Relaxed structures: TaNbWRu3

In TaNbWRu3, every Ta atom was replaced by Ti or V. Each began in the structure of TaNbWRu3, and the atoms and the lattice relaxed within its symmetry.

TaNbWRu3 (P4mm), unstable to distortion according to a learned potential, relaxed in PBEsol (VASP):
{"group": "P4mm", "cell": {"a": 2.953, "c": 10.494}, "sites": [["Nb", "1a", 0, 0, 0.3316], ["Ru", "1b", 0.5, 0.5, 0.1548], ["Ru", "1b", 0.5, 0.5, 0.5118], ["Ru", "1b", 0.5, 0.5, 0.8348], ["Ta", "1a", 0, 0, 0.9996], ["W", "1a", 0, 0, 0.6674]]}

TaNbWRu3 (P4mm), unstable to distortion according to a learned potential, relaxed in TM (VASP):
{"group": "P4mm", "cell": {"a": 2.974, "c": 10.491}, "sites": [["Nb", "1a", 0, 0, 0.3313], ["Ru", "1b", 0.5, 0.5, 0.1533], ["Ru", "1b", 0.5, 0.5, 0.5126], ["Ru", "1b", 0.5, 0.5, 0.8358], ["Ta", "1a", 0, 0, 0.9992], ["W", "1a", 0, 0, 0.6677]]}

TiNbWRu3 (P4mm), unstable to distortion according to a learned potential, relaxed in PBEsol (VASP):
{"group": "P4mm", "cell": {"a": 2.958, "c": 10.104}, "sites": [["Nb", "1a", 0, 0, 0.3247], ["Ru", "1b", 0.5, 0.5, 0.1456], ["Ru", "1b", 0.5, 0.5, 0.5126], ["Ru", "1b", 0.5, 0.5, 0.8435], ["Ti", "1a", 0, 0, 0.9992], ["W", "1a", 0, 0, 0.6744]]}

TiNbWRu3 (P4mm), unstable to distortion according to a learned potential, relaxed in TM (VASP):
{"group": "P4mm", "cell": {"a": 2.978, "c": 10.123}, "sites": [["Nb", "1a", 0, 0, 0.3252], ["Ru", "1b", 0.5, 0.5, 0.1465], ["Ru", "1b", 0.5, 0.5, 0.5126], ["Ru", "1b", 0.5, 0.5, 0.8428], ["Ti", "1a", 0, 0, 0.999], ["W", "1a", 0, 0, 0.674]]}

VNbWRu3 (P4mm), relaxed in PBEsol (VASP):
{"group": "P4mm", "cell": {"a": 2.891, "c": 10.353}, "sites": [["Nb", "1a", 0, 0, 0.3247], ["Ru", "1b", 0.5, 0.5, 0.1368], ["Ru", "1b", 0.5, 0.5, 0.5113], ["Ru", "1b", 0.5, 0.5, 0.8524], ["V", "1a", 0, 0, 0.9992], ["W", "1a", 0, 0, 0.6756]]}

VNbWRu3 (P4mm), relaxed in TM (VASP):
{"group": "P4mm", "cell": {"a": 2.909, "c": 10.379}, "sites": [["Nb", "1a", 0, 0, 0.3252], ["Ru", "1b", 0.5, 0.5, 0.1369], ["Ru", "1b", 0.5, 0.5, 0.5122], ["Ru", "1b", 0.5, 0.5, 0.852], ["V", "1a", 0, 0, 0.9982], ["W", "1a", 0, 0, 0.6755]]}

VNbWRu3 (P4mm), held on the lattice of TaNbWRu3, relaxed in r2SCAN (VASP):
{"group": "P4mm", "cell": {"a": 2.99, "c": 10.475}, "sites": [["Nb", "1a", 0, 0, 0.3247], ["Ru", "1b", 0.5, 0.5, 0.1303], ["Ru", "1b", 0.5, 0.5, 0.5242], ["Ru", "1b", 0.5, 0.5, 0.8492], ["V", "1a", 0, 0, 0.9977], ["W", "1a", 0, 0, 0.6739]]}

VNbWRu3 (P4mm), held on the lattice of TaNbWRu3, relaxed in PBEsol (VASP):
{"group": "P4mm", "cell": {"a": 2.953, "c": 10.494}, "sites": [["Nb", "1a", 0, 0, 0.3246], ["Ru", "1b", 0.5, 0.5, 0.1334], ["Ru", "1b", 0.5, 0.5, 0.518], ["Ru", "1b", 0.5, 0.5, 0.8507], ["V", "1a", 0, 0, 0.9984], ["W", "1a", 0, 0, 0.6749]]}

VNbWRu3 (P4mm), held on the lattice of TaNbWRu3, relaxed in TM (VASP):
{"group": "P4mm", "cell": {"a": 2.974, "c": 10.491}, "sites": [["Nb", "1a", 0, 0, 0.3251], ["Ru", "1b", 0.5, 0.5, 0.1335], ["Ru", "1b", 0.5, 0.5, 0.5191], ["Ru", "1b", 0.5, 0.5, 0.8503], ["V", "1a", 0, 0, 0.997], ["W", "1a", 0, 0, 0.675]]}
